Relaxed structures: HfN

The amount of Cd in HfN was varied, by putting it in place of one Hf atom in cells of 54, 32 and 16 atoms. In each cell the atoms and the lattice relaxed.

HfN (Fm-3m), relaxed in rev-vdW-DF2 (CP2K):
{"group": "Fm-3m", "cell": {"a": 4.504}, "sites": [["Hf", "4a", 0, 0, 0], ["N", "4b", 0, 0, 0.5]]}

Cd substituting for Hf in HfN (Fm-3m), 3.7% Cd, relaxed in r2SCAN (our DFT code):
{"group": "Fm-3m", "cell": {"a": 13.6}, "sites": [["Cd", "4a", 0, 0, 0], ["Hf", "24e", 0, 0, 0.3361], ["Hf", "32f", 0.1672, 0.1672, 0.3328], ["Hf", "48h", 0, 0.167, 0.167], ["N", "4b", 0, 0, 0.5], ["N", "24e", 0, 0, 0.1718], ["N", "32f", 0.1662, 0.1662, 0.1662], ["N", "48i", 0, 0.1664, 0.3336]]}

Cd substituting for Hf in HfN (Fm-3m), 3.7% Cd, relaxed in PBEsol (our DFT code):
{"group": "Fm-3m", "cell": {"a": 13.528}, "sites": [["Cd", "4a", 0, 0, 0], ["Hf", "24e", 0, 0, 0.3358], ["Hf", "32f", 0.1671, 0.1671, 0.3329], ["Hf", "48h", 0, 0.1669, 0.1669], ["N", "4b", 0, 0, 0.5], ["N", "24e", 0, 0, 0.1717], ["N", "32f", 0.1664, 0.1664, 0.1664], ["N", "48i", 0, 0.1664, 0.3336]]}

Cd substituting for Hf in HfN (Fm-3m), 3.7% Cd, relaxed in HISS (our DFT code):
{"group": "Fm-3m", "cell": {"a": 13.552}, "sites": [["Cd", "4a", 0, 0, 0], ["Hf", "24e", 0, 0, 0.3362], ["Hf", "32f", 0.1671, 0.1671, 0.3329], ["Hf", "48h", 0, 0.1667, 0.1667], ["N", "4b", 0, 0, 0.5], ["N", "24e", 0, 0, 0.1715], ["N", "32f", 0.1665, 0.1665, 0.1665], ["N", "48i", 0, 0.1666, 0.3334]]}

Cd substituting for Hf in HfN (Fm-3m), 3.7% Cd, relaxed in HSE06 (our DFT code):
{"group": "Fm-3m", "cell": {"a": 13.586}, "sites": [["Cd", "4a", 0, 0, 0], ["Hf", "24e", 0, 0, 0.3361], ["Hf", "32f", 0.1671, 0.1671, 0.3329], ["Hf", "48h", 0, 0.1668, 0.1668], ["N", "4b", 0, 0, 0.5], ["N", "24e", 0, 0, 0.1716], ["N", "32f", 0.1664, 0.1664, 0.1664], ["N", "48i", 0, 0.1665, 0.3335]]}

Cd substituting for Hf in HfN (Fm-3m), 3.7% Cd, relaxed in rev-vdW-DF2 (CP2K):
{"group": "Fm-3m", "cell": {"a": 13.543}, "sites": [["Cd", "4a", 0, 0, 0], ["Hf", "24e", 0, 0, 0.3363], ["Hf", "32f", 0.1672, 0.1672, 0.3328], ["Hf", "48h", 0, 0.167, 0.167], ["N", "4b", 0, 0, 0.5], ["N", "24e", 0, 0, 0.1729], ["N", "32f", 0.1664, 0.1664, 0.1664], ["N", "48i", 0, 0.1664, 0.3336]]}

Cd substituting for Hf in HfN (Fm-3m), 6.25% Cd, relaxed in r2SCAN (our DFT code):
{"group": "Im-3m", "cell": {"a": 9.08}, "sites": [["Cd", "2a", 0, 0, 0], ["Hf", "6b", 0, 0, 0.5], ["Hf", "24h", 0, 0.2519, 0.2519], ["N", "8c", 0.25, 0.25, 0.25], ["N", "12d", 0, 0.25, 0.5], ["N", "12e", 0, 0, 0.2568]]}

Cd substituting for Hf in HfN (Fm-3m), 6.25% Cd, relaxed in PBEsol (our DFT code):
{"group": "Im-3m", "cell": {"a": 9.031}, "sites": [["Cd", "2a", 0, 0, 0], ["Hf", "6b", 0, 0, 0.5], ["Hf", "24h", 0, 0.2517, 0.2517], ["N", "8c", 0.25, 0.25, 0.25], ["N", "12d", 0, 0.25, 0.5], ["N", "12e", 0, 0, 0.2565]]}

Cd substituting for Hf in HfN (Fm-3m), 6.25% Cd, relaxed in HISS (our DFT code):
{"group": "Im-3m", "cell": {"a": 9.048}, "sites": [["Cd", "2a", 0, 0, 0], ["Hf", "6b", 0, 0, 0.5], ["Hf", "24h", 0, 0.2521, 0.2521], ["N", "8c", 0.25, 0.25, 0.25], ["N", "12d", 0, 0.25, 0.5], ["N", "12e", 0, 0, 0.2566]]}

Cd substituting for Hf in HfN (Fm-3m), 6.25% Cd, relaxed in HSE06 (our DFT code):
{"group": "Im-3m", "cell": {"a": 9.071}, "sites": [["Cd", "2a", 0, 0, 0], ["Hf", "6b", 0, 0, 0.5], ["Hf", "24h", 0, 0.2521, 0.2521], ["N", "8c", 0.25, 0.25, 0.25], ["N", "12d", 0, 0.25, 0.5], ["N", "12e", 0, 0, 0.2567]]}

Cd substituting for Hf in HfN (Fm-3m), 6.25% Cd, relaxed in rev-vdW-DF2 (CP2K):
{"group": "Im-3m", "cell": {"a": 9.047}, "sites": [["Cd", "2a", 0, 0, 0], ["Hf", "6b", 0, 0, 0.5], ["Hf", "24h", 0, 0.2521, 0.2521], ["N", "8c", 0.25, 0.25, 0.25], ["N", "12d", 0, 0.25, 0.5], ["N", "12e", 0, 0, 0.2583]]}

Cd substituting for Hf in HfN (Fm-3m), 12.5% Cd, relaxed in r2SCAN (our DFT code):
{"group": "Fm-3m", "cell": {"a": 9.108}, "sites": [["Cd", "4a", 0, 0, 0], ["Hf", "4b", 0, 0, 0.5], ["Hf", "24d", 0, 0.25, 0.25], ["N", "8c", 0.25, 0.25, 0.25], ["N", "24e", 0, 0, 0.2575]]}

Cd substituting for Hf in HfN (Fm-3m), 12.5% Cd, relaxed in PBEsol (our DFT code):
{"group": "Fm-3m", "cell": {"a": 9.06}, "sites": [["Cd", "4a", 0, 0, 0], ["Hf", "4b", 0, 0, 0.5], ["Hf", "24d", 0, 0.25, 0.25], ["N", "8c", 0.25, 0.25, 0.25], ["N", "24e", 0, 0, 0.2573]]}

Cd substituting for Hf in HfN (Fm-3m), 12.5% Cd, relaxed in HISS (our DFT code):
{"group": "Fm-3m", "cell": {"a": 9.075}, "sites": [["Cd", "4a", 0, 0, 0], ["Hf", "4b", 0, 0, 0.5], ["Hf", "24d", 0, 0.25, 0.25], ["N", "8c", 0.25, 0.25, 0.25], ["N", "24e", 0, 0, 0.2573]]}

Cd substituting for Hf in HfN (Fm-3m), 12.5% Cd, relaxed in HSE06 (our DFT code):
{"group": "Fm-3m", "cell": {"a": 9.099}, "sites": [["Cd", "4a", 0, 0, 0], ["Hf", "4b", 0, 0, 0.5], ["Hf", "24d", 0, 0.25, 0.25], ["N", "8c", 0.25, 0.25, 0.25], ["N", "24e", 0, 0, 0.2573]]}

Cd substituting for Hf in HfN (Fm-3m), 12.5% Cd, relaxed in rev-vdW-DF2 (CP2K):
{"group": "Fm-3m", "cell": {"a": 9.085}, "sites": [["Cd", "4a", 0, 0, 0], ["Hf", "4b", 0, 0, 0.5], ["Hf", "24d", 0, 0.25, 0.25], ["N", "8c", 0.25, 0.25, 0.25], ["N", "24e", 0, 0, 0.2592]]}
